Relaxed structures: Ga8P7As

In Ga8P7As, every Ga atom was replaced by Al or In. Each began in the structure of Ga8P7As, and the atoms and the lattice relaxed within its symmetry.

Ga8P7As (Fmm2), relaxed in r2SCAN (VASP):
{"group": "Fmm2", "cell": {"a": 7.743, "b": 15.486, "c": 10.948}, "sites": [["As", "4a", 0, 0, 0.3749], ["Ga", "8b", 0.25, 0.25, 0.4989], ["Ga", "8c", 0, 0.1244, 0.75], ["Ga", "8c", 0, 0.129, 0.2478], ["Ga", "8d", 0.2444, 0, 0.0032], ["P", "4a", 0, 0, 0.8751], ["P", "8c", 0, 0.2483, 0.875], ["P", "16e", 0.2499, 0.1259, 0.625]]}

Ga8P7As (Fmm2), relaxed in PBEsol (VASP):
{"group": "Fmm2", "cell": {"a": 7.726, "b": 15.45, "c": 10.923}, "sites": [["As", "4a", 0, 0, 0.3749], ["Ga", "8b", 0.25, 0.25, 0.4989], ["Ga", "8c", 0, 0.1243, 0.7499], ["Ga", "8c", 0, 0.1292, 0.2478], ["Ga", "8d", 0.2441, 0, 0.0033], ["P", "4a", 0, 0, 0.875], ["P", "8c", 0, 0.2482, 0.8751], ["P", "16e", 0.2499, 0.126, 0.625]]}

Al8P7As (Fmm2), relaxed in PBEsol (VASP):
{"group": "Fmm2", "cell": {"a": 7.774, "b": 15.547, "c": 10.991}, "sites": [["Al", "8b", 0.25, 0.25, 0.499], ["Al", "8c", 0, 0.1244, 0.7499], ["Al", "8c", 0, 0.129, 0.2479], ["Al", "8d", 0.2444, 0, 0.0032], ["As", "4a", 0, 0, 0.3749], ["P", "4a", 0, 0, 0.8749], ["P", "8c", 0, 0.2482, 0.8751], ["P", "16e", 0.2498, 0.126, 0.625]]}

In8P7As (Fmm2), relaxed in r2SCAN (VASP):
{"group": "Fmm2", "cell": {"a": 8.386, "b": 16.772, "c": 11.858}, "sites": [["As", "4a", 0, 0, 0.3748], ["In", "8b", 0.25, 0.25, 0.4991], ["In", "8c", 0, 0.1244, 0.7498], ["In", "8c", 0, 0.1286, 0.2482], ["In", "8d", 0.2451, 0, 0.0029], ["P", "4a", 0, 0, 0.875], ["P", "8c", 0, 0.2484, 0.8751], ["P", "16e", 0.2498, 0.1259, 0.625]]}

Al8P7As (Fmm2), held on the lattice of Ga8P7As, relaxed in r2SCAN (VASP):
{"group": "Fmm2", "cell": {"a": 7.742, "b": 15.483, "c": 10.946}, "sites": [["Al", "8b", 0.25, 0.25, 0.4991], ["Al", "8c", 0, 0.1244, 0.7499], ["Al", "8c", 0, 0.1287, 0.248], ["Al", "8d", 0.2446, 0, 0.003], ["As", "4a", 0, 0, 0.3749], ["P", "4a", 0, 0, 0.8749], ["P", "8c", 0, 0.2484, 0.8751], ["P", "16e", 0.2498, 0.1259, 0.625]]}

Al8P7As (Fmm2), held on the lattice of Ga8P7As, relaxed in PBEsol (VASP):
{"group": "Fmm2", "cell": {"a": 7.726, "b": 15.45, "c": 10.923}, "sites": [["Al", "8b", 0.25, 0.25, 0.499], ["Al", "8c", 0, 0.1244, 0.7499], ["Al", "8c", 0, 0.129, 0.2479], ["Al", "8d", 0.2443, 0, 0.0032], ["As", "4a", 0, 0, 0.3748], ["P", "4a", 0, 0, 0.8749], ["P", "8c", 0, 0.2482, 0.8752], ["P", "16e", 0.2497, 0.126, 0.625]]}
